Relaxed structures: YCo2Ge2

In YCo2Ge2, one Co atom in 12 (5-fold site) was replaced by Al, Zn or Pd. All runs used one cell of 30 atoms, in which the atoms and the lattice relaxed.

YCo2Ge2 (Cmme), relaxed in r2SCAN:
{"group": "Cmme", "cell": {"a": 5.669, "b": 5.67, "c": 9.618}, "sites": [["Co", "4a", 0.25, 0, 0], ["Co", "4g", 0, 0.25, 0.372], ["Ge", "4b", 0.25, 0, 0.5], ["Ge", "4g", 0, 0.25, 0.1304], ["Y", "4g", 0, 0.25, 0.748]]}

YCo2Ge2 (Cmme), relaxed in PBEsol:
{"group": "Cmme", "cell": {"a": 5.631, "b": 5.632, "c": 9.582}, "sites": [["Co", "4a", 0.25, 0, 0], ["Co", "4g", 0, 0.25, 0.6287], ["Ge", "4b", 0.25, 0, 0.5], ["Ge", "4g", 0, 0.25, 0.8695], ["Y", "4g", 0, 0.25, 0.252]]}

YCo2Ge2 (Cmme), relaxed in r2SCAN+rVV10:
{"group": "Cmme", "cell": {"a": 5.65, "b": 5.651, "c": 9.592}, "sites": [["Co", "4a", 0.25, 0, 0], ["Co", "4g", 0, 0.25, 0.3719], ["Ge", "4b", 0.25, 0, 0.5], ["Ge", "4g", 0, 0.25, 0.1305], ["Y", "4g", 0, 0.25, 0.7481]]}

YCo2Ge2 (Cmme), relaxed in HISS:
{"group": "Cmme", "cell": {"a": 5.713, "b": 5.72, "c": 9.238}, "sites": [["Co", "4a", 0.25, 0, 0], ["Co", "4g", 0, 0.25, 0.3768], ["Ge", "4b", 0.25, 0, 0.5], ["Ge", "4g", 0, 0.25, 0.1279], ["Y", "4g", 0, 0.25, 0.7515]]}

YCo2Ge2 (Cmme), relaxed in HSE06:
{"group": "Cmme", "cell": {"a": 5.708, "b": 5.716, "c": 9.375}, "sites": [["Co", "4a", 0.25, 0, 0], ["Co", "4g", 0, 0.25, 0.3751], ["Ge", "4b", 0.25, 0, 0.5], ["Ge", "4g", 0, 0.25, 0.1288], ["Y", "4g", 0, 0.25, 0.7504]]}

Al substituting for Co (5-fold site) in YCo2Ge2 (Cmme), 1 in 12, relaxed in r2SCAN:
{"group": "Cmm2", "cell": {"a": 5.699, "b": 17.092, "c": 9.699}, "sites": [["Al", "2a", 0, 0, 0.6404], ["Co", "2b", 0, 0.5, 0.3744], ["Co", "4c", 0.25, 0.25, 0.9992], ["Co", "4e", 0, 0.1668, 0.3712], ["Co", "4e", 0, 0.3327, 0.6278], ["Co", "8f", 0.2435, 0.4146, 0.003], ["Ge", "2a", 0, 0, 0.8939], ["Ge", "2b", 0, 0.5, 0.1342], ["Ge", "4c", 0.25, 0.25, 0.4984], ["Ge", "4e", 0, 0.1671, 0.1307], ["Ge", "4e", 0, 0.3329, 0.8684], ["Ge", "8f", 0.2418, 0.4126, 0.4923], ["Y", "2a", 0, 0, 0.249], ["Y", "2b", 0, 0.5, 0.748], ["Y", "4e", 0, 0.1698, 0.7461], ["Y", "4e", 0, 0.3307, 0.2478]]}

Al substituting for Co (5-fold site) in YCo2Ge2 (Cmme), 1 in 12, relaxed in PBEsol:
{"group": "Cmm2", "cell": {"a": 5.665, "b": 16.988, "c": 9.654}, "sites": [["Al", "2a", 0, 0, 0.6438], ["Co", "2b", 0, 0.5, 0.3732], ["Co", "4c", 0.25, 0.25, 0.999], ["Co", "4e", 0, 0.1667, 0.3704], ["Co", "4e", 0, 0.3329, 0.6276], ["Co", "8f", 0.2422, 0.414, 0.003], ["Ge", "2a", 0, 0, 0.8967], ["Ge", "2b", 0, 0.5, 0.1338], ["Ge", "4c", 0.25, 0.25, 0.4982], ["Ge", "4e", 0, 0.1673, 0.1307], ["Ge", "4e", 0, 0.3325, 0.8673], ["Ge", "8f", 0.2428, 0.4132, 0.4923], ["Y", "2a", 0, 0, 0.2482], ["Y", "2b", 0, 0.5, 0.7486], ["Y", "4e", 0, 0.1696, 0.7459], ["Y", "4e", 0, 0.3307, 0.2484]]}

Al substituting for Co (5-fold site) in YCo2Ge2 (Cmme), 1 in 12, relaxed in r2SCAN+rVV10:
{"group": "Cmm2", "cell": {"a": 5.68, "b": 17.035, "c": 9.674}, "sites": [["Al", "2a", 0, 0, 0.6408], ["Co", "2b", 0, 0.5, 0.3741], ["Co", "4c", 0.25, 0.25, 0.9992], ["Co", "4e", 0, 0.1669, 0.371], ["Co", "4e", 0, 0.3328, 0.628], ["Co", "8f", 0.2434, 0.4145, 0.003], ["Ge", "2a", 0, 0, 0.8939], ["Ge", "2b", 0, 0.5, 0.1342], ["Ge", "4c", 0.25, 0.25, 0.4985], ["Ge", "4e", 0, 0.1672, 0.1308], ["Ge", "4e", 0, 0.3329, 0.8682], ["Ge", "8f", 0.242, 0.4127, 0.4922], ["Y", "2a", 0, 0, 0.2488], ["Y", "2b", 0, 0.5, 0.7482], ["Y", "4e", 0, 0.1697, 0.7462], ["Y", "4e", 0, 0.3308, 0.2479]]}

Al substituting for Co (5-fold site) in YCo2Ge2 (Cmme), 1 in 12, relaxed in HISS:
{"group": "Cmm2", "cell": {"a": 5.7, "b": 17.113, "c": 9.47}, "sites": [["Al", "2a", 0, 0, 0.6389], ["Co", "2b", 0, 0.5, 0.3756], ["Co", "4c", 0.25, 0.25, 0.9994], ["Co", "4e", 0, 0.1682, 0.3742], ["Co", "4e", 0, 0.3342, 0.6256], ["Co", "8f", 0.2454, 0.4149, 0.0031], ["Ge", "2a", 0, 0, 0.8966], ["Ge", "2b", 0, 0.5, 0.1312], ["Ge", "4c", 0.25, 0.25, 0.5009], ["Ge", "4e", 0, 0.1673, 0.1283], ["Ge", "4e", 0, 0.3334, 0.872], ["Ge", "8f", 0.2428, 0.4129, 0.4898], ["Y", "2a", 0, 0, 0.2474], ["Y", "2b", 0, 0.5, 0.75], ["Y", "4e", 0, 0.1697, 0.7487], ["Y", "4e", 0, 0.3308, 0.2451]]}

Al substituting for Co (5-fold site) in YCo2Ge2 (Cmme), 1 in 12, relaxed in HSE06:
{"group": "Cmm2", "cell": {"a": 5.701, "b": 17.112, "c": 9.589}, "sites": [["Al", "2a", 0, 0, 0.6406], ["Co", "2b", 0, 0.5, 0.3748], ["Co", "4c", 0.25, 0.25, 0.9992], ["Co", "4e", 0, 0.1678, 0.3727], ["Co", "4e", 0, 0.3339, 0.6266], ["Co", "8f", 0.2446, 0.4148, 0.0031], ["Ge", "2a", 0, 0, 0.8963], ["Ge", "2b", 0, 0.5, 0.1325], ["Ge", "4c", 0.25, 0.25, 0.5001], ["Ge", "4e", 0, 0.1673, 0.1292], ["Ge", "4e", 0, 0.3332, 0.8704], ["Ge", "8f", 0.2429, 0.413, 0.4906], ["Y", "2a", 0, 0, 0.2482], ["Y", "2b", 0, 0.5, 0.7489], ["Y", "4e", 0, 0.1699, 0.7472], ["Y", "4e", 0, 0.3307, 0.2463]]}

Zn substituting for Co (5-fold site) in YCo2Ge2 (Cmme), 1 in 12, relaxed in r2SCAN:
{"group": "Cmm2", "cell": {"a": 5.676, "b": 17.033, "c": 9.715}, "sites": [["Co", "2b", 0, 0.5, 0.3723], ["Co", "4c", 0.25, 0.25, 0.9989], ["Co", "4e", 0, 0.1665, 0.3711], ["Co", "4e", 0, 0.3343, 0.6274], ["Co", "8f", 0.2439, 0.4144, 0.002], ["Ge", "2a", 0, 0, 0.8926], ["Ge", "2b", 0, 0.5, 0.1328], ["Ge", "4c", 0.25, 0.25, 0.4993], ["Ge", "4e", 0, 0.1674, 0.1309], ["Ge", "4e", 0, 0.3327, 0.8672], ["Ge", "8f", 0.2451, 0.4144, 0.4935], ["Y", "2a", 0, 0, 0.2477], ["Y", "2b", 0, 0.5, 0.7479], ["Y", "4e", 0, 0.1691, 0.7453], ["Y", "4e", 0, 0.3311, 0.2499], ["Zn", "2a", 0, 0, 0.6443]]}

Zn substituting for Co (5-fold site) in YCo2Ge2 (Cmme), 1 in 12, relaxed in PBEsol:
{"group": "Cmm2", "cell": {"a": 5.64, "b": 16.923, "c": 9.673}, "sites": [["Co", "2b", 0, 0.5, 0.3714], ["Co", "4c", 0.25, 0.25, 0.9988], ["Co", "4e", 0, 0.1664, 0.3703], ["Co", "4e", 0, 0.3343, 0.6272], ["Co", "8f", 0.2429, 0.4139, 0.002], ["Ge", "2a", 0, 0, 0.894], ["Ge", "2b", 0, 0.5, 0.1325], ["Ge", "4c", 0.25, 0.25, 0.499], ["Ge", "4e", 0, 0.1675, 0.1309], ["Ge", "4e", 0, 0.3324, 0.8662], ["Ge", "8f", 0.2463, 0.4149, 0.4939], ["Y", "2a", 0, 0, 0.247], ["Y", "2b", 0, 0.5, 0.7484], ["Y", "4e", 0, 0.1689, 0.7452], ["Y", "4e", 0, 0.3313, 0.2504], ["Zn", "2a", 0, 0, 0.647]]}

Zn substituting for Co (5-fold site) in YCo2Ge2 (Cmme), 1 in 12, relaxed in r2SCAN+rVV10:
{"group": "Cmm2", "cell": {"a": 5.657, "b": 16.975, "c": 9.688}, "sites": [["Co", "2b", 0, 0.5, 0.3721], ["Co", "4c", 0.25, 0.25, 0.9989], ["Co", "4e", 0, 0.1665, 0.3709], ["Co", "4e", 0, 0.3344, 0.6274], ["Co", "8f", 0.2439, 0.4144, 0.002], ["Ge", "2a", 0, 0, 0.8924], ["Ge", "2b", 0, 0.5, 0.1328], ["Ge", "4c", 0.25, 0.25, 0.4993], ["Ge", "4e", 0, 0.1674, 0.131], ["Ge", "4e", 0, 0.3327, 0.867], ["Ge", "8f", 0.2456, 0.4146, 0.4936], ["Y", "2a", 0, 0, 0.2475], ["Y", "2b", 0, 0.5, 0.748], ["Y", "4e", 0, 0.169, 0.7454], ["Y", "4e", 0, 0.3312, 0.25], ["Zn", "2a", 0, 0, 0.6447]]}

Zn substituting for Co (5-fold site) in YCo2Ge2 (Cmme), 1 in 12, relaxed in HISS:
{"group": "Cmm2", "cell": {"a": 5.688, "b": 17.078, "c": 9.468}, "sites": [["Co", "2b", 0, 0.5, 0.3731], ["Co", "4c", 0.25, 0.25, 0.9994], ["Co", "4e", 0, 0.1672, 0.3749], ["Co", "4e", 0, 0.3355, 0.6254], ["Co", "8f", 0.2457, 0.4149, 0.0023], ["Ge", "2a", 0, 0, 0.896], ["Ge", "2b", 0, 0.5, 0.1297], ["Ge", "4c", 0.25, 0.25, 0.501], ["Ge", "4e", 0, 0.1675, 0.1286], ["Ge", "4e", 0, 0.3329, 0.8713], ["Ge", "8f", 0.2442, 0.4144, 0.4908], ["Y", "2a", 0, 0, 0.2471], ["Y", "2b", 0, 0.5, 0.7499], ["Y", "4e", 0, 0.1693, 0.7478], ["Y", "4e", 0, 0.3307, 0.2468], ["Zn", "2a", 0, 0, 0.642]]}

Zn substituting for Co (5-fold site) in YCo2Ge2 (Cmme), 1 in 12, relaxed in HSE06:
{"group": "Cmm2", "cell": {"a": 5.686, "b": 17.072, "c": 9.596}, "sites": [["Co", "2b", 0, 0.5, 0.3722], ["Co", "4c", 0.25, 0.25, 0.9992], ["Co", "4e", 0, 0.1671, 0.3733], ["Co", "4e", 0, 0.3353, 0.6264], ["Co", "8f", 0.2449, 0.4146, 0.0023], ["Ge", "2a", 0, 0, 0.8956], ["Ge", "2b", 0, 0.5, 0.1309], ["Ge", "4c", 0.25, 0.25, 0.5006], ["Ge", "4e", 0, 0.1676, 0.1297], ["Ge", "4e", 0, 0.3328, 0.8696], ["Ge", "8f", 0.2445, 0.4144, 0.4913], ["Y", "2a", 0, 0, 0.2475], ["Y", "2b", 0, 0.5, 0.7491], ["Y", "4e", 0, 0.1694, 0.7465], ["Y", "4e", 0, 0.3307, 0.2481], ["Zn", "2a", 0, 0, 0.6436]]}

Pd substituting for Co (5-fold site) in YCo2Ge2 (Cmme), 1 in 12, relaxed in r2SCAN:
{"group": "Cmm2", "cell": {"a": 5.684, "b": 17.073, "c": 9.71}, "sites": [["Co", "2b", 0, 0.5, 0.3727], ["Co", "4c", 0.25, 0.25, 0.9995], ["Co", "4e", 0, 0.1677, 0.3706], ["Co", "4e", 0, 0.3335, 0.6293], ["Co", "8f", 0.2462, 0.4155, 0.0026], ["Ge", "2a", 0, 0, 0.8869], ["Ge", "2b", 0, 0.5, 0.1334], ["Ge", "4c", 0.25, 0.25, 0.5001], ["Ge", "4e", 0, 0.1669, 0.1309], ["Ge", "4e", 0, 0.3334, 0.8695], ["Ge", "8f", 0.241, 0.4123, 0.4913], ["Pd", "2a", 0, 0, 0.6329], ["Y", "2a", 0, 0, 0.2532], ["Y", "2b", 0, 0.5, 0.7512], ["Y", "4e", 0, 0.1687, 0.7487], ["Y", "4e", 0, 0.3309, 0.2485]]}

Pd substituting for Co (5-fold site) in YCo2Ge2 (Cmme), 1 in 12, relaxed in PBEsol:
{"group": "Cmm2", "cell": {"a": 5.65, "b": 16.96, "c": 9.667}, "sites": [["Co", "2b", 0, 0.5, 0.371], ["Co", "4c", 0.25, 0.25, 0.9995], ["Co", "4e", 0, 0.1677, 0.3699], ["Co", "4e", 0, 0.3335, 0.6295], ["Co", "8f", 0.2457, 0.4151, 0.0025], ["Ge", "2a", 0, 0, 0.8874], ["Ge", "2b", 0, 0.5, 0.1326], ["Ge", "4c", 0.25, 0.25, 0.5002], ["Ge", "4e", 0, 0.1671, 0.1309], ["Ge", "4e", 0, 0.3331, 0.8688], ["Ge", "8f", 0.2421, 0.413, 0.4917], ["Pd", "2a", 0, 0, 0.6347], ["Y", "2a", 0, 0, 0.2524], ["Y", "2b", 0, 0.5, 0.7515], ["Y", "4e", 0, 0.1687, 0.7486], ["Y", "4e", 0, 0.331, 0.2492]]}

Pd substituting for Co (5-fold site) in YCo2Ge2 (Cmme), 1 in 12, relaxed in r2SCAN+rVV10:
{"group": "Cmm2", "cell": {"a": 5.665, "b": 17.015, "c": 9.683}, "sites": [["Co", "2b", 0, 0.5, 0.3725], ["Co", "4c", 0.25, 0.25, 0.9995], ["Co", "4e", 0, 0.1678, 0.3703], ["Co", "4e", 0, 0.3335, 0.6295], ["Co", "8f", 0.2462, 0.4155, 0.0026], ["Ge", "2a", 0, 0, 0.8867], ["Ge", "2b", 0, 0.5, 0.1335], ["Ge", "4c", 0.25, 0.25, 0.5002], ["Ge", "4e", 0, 0.1669, 0.131], ["Ge", "4e", 0, 0.3334, 0.8694], ["Ge", "8f", 0.2412, 0.4124, 0.4913], ["Pd", "2a", 0, 0, 0.6331], ["Y", "2a", 0, 0, 0.253], ["Y", "2b", 0, 0.5, 0.7512], ["Y", "4e", 0, 0.1687, 0.7488], ["Y", "4e", 0, 0.3309, 0.2485]]}

Pd substituting for Co (5-fold site) in YCo2Ge2 (Cmme), 1 in 12, relaxed in HISS:
{"group": "Cmm2", "cell": {"a": 5.723, "b": 17.213, "c": 9.357}, "sites": [["Co", "2b", 0, 0.5, 0.38], ["Co", "4c", 0.25, 0.25, 0.0001], ["Co", "4e", 0, 0.1682, 0.3738], ["Co", "4e", 0, 0.3331, 0.6267], ["Co", "8f", 0.2472, 0.4166, 0.0028], ["Ge", "2a", 0, 0, 0.888], ["Ge", "2b", 0, 0.5, 0.1332], ["Ge", "4c", 0.25, 0.25, 0.4999], ["Ge", "4e", 0, 0.1662, 0.1276], ["Ge", "4e", 0, 0.3341, 0.8739], ["Ge", "8f", 0.2399, 0.4108, 0.4893], ["Pd", "2a", 0, 0, 0.6261], ["Y", "2a", 0, 0, 0.2531], ["Y", "2b", 0, 0.5, 0.7529], ["Y", "4e", 0, 0.1688, 0.7524], ["Y", "4e", 0, 0.3303, 0.2448]]}

Pd substituting for Co (5-fold site) in YCo2Ge2 (Cmme), 1 in 12, relaxed in HSE06:
{"group": "Cmm2", "cell": {"a": 5.712, "b": 17.181, "c": 9.51}, "sites": [["Co", "2b", 0, 0.5, 0.3767], ["Co", "4c", 0.25, 0.25, 0.9998], ["Co", "4e", 0, 0.1683, 0.3723], ["Co", "4e", 0, 0.3338, 0.6276], ["Co", "8f", 0.2467, 0.4161, 0.0028], ["Ge", "2a", 0, 0, 0.8882], ["Ge", "2b", 0, 0.5, 0.1331], ["Ge", "4c", 0.25, 0.25, 0.5006], ["Ge", "4e", 0, 0.1666, 0.1289], ["Ge", "4e", 0, 0.3338, 0.8721], ["Ge", "8f", 0.2414, 0.4117, 0.4897], ["Pd", "2a", 0, 0, 0.63], ["Y", "2a", 0, 0, 0.2526], ["Y", "2b", 0, 0.5, 0.7522], ["Y", "4e", 0, 0.1689, 0.7509], ["Y", "4e", 0, 0.3305, 0.2466]]}
